Relaxed structures: ScAg2In

In ScAg2In, every Sc atom was replaced by Ti, Lu or Hf. Each began in the structure of ScAg2In, and the atoms and the lattice relaxed within its symmetry.

ScAg2In (Fm-3m), relaxed in r2SCAN-L (VASP):
{"group": "Fm-3m", "cell": {"a": 6.773}, "sites": [["Ag", "8c", 0.25, 0.25, 0.25], ["In", "4b", 0, 0, 0.5], ["Sc", "4a", 0, 0, 0]]}

ScAg2In (Fm-3m), relaxed in SCAN (VASP):
{"group": "Fm-3m", "cell": {"a": 6.714}, "sites": [["Ag", "8c", 0.25, 0.25, 0.25], ["In", "4b", 0, 0, 0.5], ["Sc", "4a", 0, 0, 0]]}

TiAg2In (Fm-3m), relaxed in r2SCAN (our DFT code):
{"group": "Fm-3m", "cell": {"a": 6.596}, "sites": [["Ag", "8c", 0.25, 0.25, 0.25], ["In", "4b", 0, 0, 0.5], ["Ti", "4a", 0, 0, 0]]}

TiAg2In (Fm-3m), relaxed in r2SCAN-L (VASP):
{"group": "Fm-3m", "cell": {"a": 6.633}, "sites": [["Ag", "8c", 0.25, 0.25, 0.25], ["In", "4b", 0, 0, 0.5], ["Ti", "4a", 0, 0, 0]]}

TiAg2In (Fm-3m), relaxed in SCAN (VASP):
{"group": "Fm-3m", "cell": {"a": 6.561}, "sites": [["Ag", "8c", 0.25, 0.25, 0.25], ["In", "4b", 0, 0, 0.5], ["Ti", "4a", 0, 0, 0]]}

LuAg2In (Fm-3m), relaxed in r2SCAN (our DFT code):
{"group": "Fm-3m", "cell": {"a": 6.861}, "sites": [["Ag", "8c", 0.25, 0.25, 0.25], ["In", "4b", 0, 0, 0.5], ["Lu", "4a", 0, 0, 0]]}

LuAg2In (Fm-3m), relaxed in r2SCAN-L (VASP):
{"group": "Fm-3m", "cell": {"a": 6.9}, "sites": [["Ag", "8c", 0.25, 0.25, 0.25], ["In", "4b", 0, 0, 0.5], ["Lu", "4a", 0, 0, 0]]}

LuAg2In (Fm-3m), relaxed in SCAN (VASP):
{"group": "Fm-3m", "cell": {"a": 6.816}, "sites": [["Ag", "8c", 0.25, 0.25, 0.25], ["In", "4b", 0, 0, 0.5], ["Lu", "4a", 0, 0, 0]]}

HfAg2In (Fm-3m), relaxed in r2SCAN (our DFT code):
{"group": "Fm-3m", "cell": {"a": 6.723}, "sites": [["Ag", "8c", 0.25, 0.25, 0.25], ["Hf", "4a", 0, 0, 0], ["In", "4b", 0, 0, 0.5]]}

HfAg2In (Fm-3m), relaxed in r2SCAN-L (VASP):
{"group": "Fm-3m", "cell": {"a": 6.751}, "sites": [["Ag", "8c", 0.25, 0.25, 0.25], ["Hf", "4a", 0, 0, 0], ["In", "4b", 0, 0, 0.5]]}

HfAg2In (Fm-3m), relaxed in SCAN (VASP):
{"group": "Fm-3m", "cell": {"a": 6.678}, "sites": [["Ag", "8c", 0.25, 0.25, 0.25], ["Hf", "4a", 0, 0, 0], ["In", "4b", 0, 0, 0.5]]}

LuAg2In (Fm-3m), held on the lattice of ScAg2In, relaxed in r2SCAN (our DFT code):
{"group": "Fm-3m", "cell": {"a": 6.739}, "sites": [["Ag", "8c", 0.25, 0.25, 0.25], ["In", "4b", 0, 0, 0.5], ["Lu", "4a", 0, 0, 0]]}

LuAg2In (Fm-3m), held on the lattice of ScAg2In, relaxed in PBEsol (our DFT code):
{"group": "Fm-3m", "cell": {"a": 6.678}, "sites": [["Ag", "8c", 0.25, 0.25, 0.25], ["In", "4b", 0, 0, 0.5], ["Lu", "4a", 0, 0, 0]]}

LuAg2In (Fm-3m), held on the lattice of ScAg2In, relaxed in r2SCAN-L (VASP):
{"group": "Fm-3m", "cell": {"a": 6.773}, "sites": [["Ag", "8c", 0.25, 0.25, 0.25], ["In", "4b", 0, 0, 0.5], ["Lu", "4a", 0, 0, 0]]}

LuAg2In (Fm-3m), held on the lattice of ScAg2In, relaxed in SCAN (VASP):
{"group": "Fm-3m", "cell": {"a": 6.715}, "sites": [["Ag", "8c", 0.25, 0.25, 0.25], ["In", "4b", 0, 0, 0.5], ["Lu", "4a", 0, 0, 0]]}
